Relaxed structures: Li2NiBr5

Biaxial strain was applied to Li2NiBr5 in the (010) plane. Positive strain is tensile. Indices refer to the conventional cell of the ordered crystal (Cm). The atoms and the rest of the lattice relaxed, so that the only stress is the imposed one.

Li2NiBr5 (Cm), -1.6% biaxial strain in the (010) plane, spin-polarized, relaxed in PBEsol (VASP):
{"group": "Cm", "cell": {"a": 9.833, "b": 8.949, "c": 5.174, "beta": 121.72}, "sites": [["Br", "2a", 0.0186, 0.5, 0.8734], ["Br", "2a", 0.0811, 0, 0.4141], ["Br", "2a", 0.3081, 0.5, 0.6571], ["Br", "4b", 0.3018, 0.2372, 0.1583], ["Li", "4b", 0.0034, 0.215, 0.9845], ["Ni", "2a", 0.2997, 0.5, 0.1537]]}

Li2NiBr5 (Cm), -0.8% biaxial strain in the (010) plane, spin-polarized, relaxed in PBEsol (VASP):
{"group": "Cm", "cell": {"a": 9.912, "b": 8.85, "c": 5.216, "beta": 121.72}, "sites": [["Br", "2a", 0.0209, 0.5, 0.8735], ["Br", "2a", 0.0782, 0, 0.4116], ["Br", "2a", 0.3087, 0.5, 0.6562], ["Br", "4b", 0.3008, 0.2346, 0.1552], ["Li", "4b", 0.0045, 0.2145, 0.9899], ["Ni", "2a", 0.2993, 0.5, 0.1525]]}

Li2NiBr5 (Cm), +0.8% biaxial strain in the (010) plane, spin-polarized, relaxed in PBEsol (VASP):
{"group": "Cm", "cell": {"a": 10.072, "b": 8.654, "c": 5.3, "beta": 121.72}, "sites": [["Br", "2a", 0.0253, 0.5, 0.8734], ["Br", "2a", 0.073, 0, 0.4075], ["Br", "2a", 0.3099, 0.5, 0.6547], ["Br", "4b", 0.2991, 0.2288, 0.1498], ["Li", "4b", 0.0063, 0.214, 0.9989], ["Ni", "2a", 0.2988, 0.5, 0.151]]}

Li2NiBr5 (Cm), +1.6% biaxial strain in the (010) plane, spin-polarized, relaxed in PBEsol (VASP):
{"group": "Cm", "cell": {"a": 10.152, "b": 8.562, "c": 5.342, "beta": 121.72}, "sites": [["Br", "2a", 0.0275, 0.5, 0.8735], ["Br", "2a", 0.0706, 0, 0.4056], ["Br", "2a", 0.3105, 0.5, 0.654], ["Br", "4b", 0.2985, 0.226, 0.1478], ["Li", "4b", 0.0069, 0.2138, 0.0022], ["Ni", "2a", 0.2987, 0.5, 0.1508]]}

Li2NiBr5 (Cm), +1.6% biaxial strain in the (010) plane, other dimensions held, spin-polarized, relaxed in PBEsol (VASP):
{"group": "Cm", "cell": {"a": 10.152, "b": 8.753, "c": 5.342, "beta": 121.72}, "sites": [["Br", "2a", 0.0272, 0.5, 0.8792], ["Br", "2a", 0.0708, 0, 0.4022], ["Br", "2a", 0.3121, 0.5, 0.656], ["Br", "4b", 0.2985, 0.2319, 0.1486], ["Li", "4b", 0.0061, 0.2144, 0.9991], ["Ni", "2a", 0.2987, 0.5, 0.151]]}
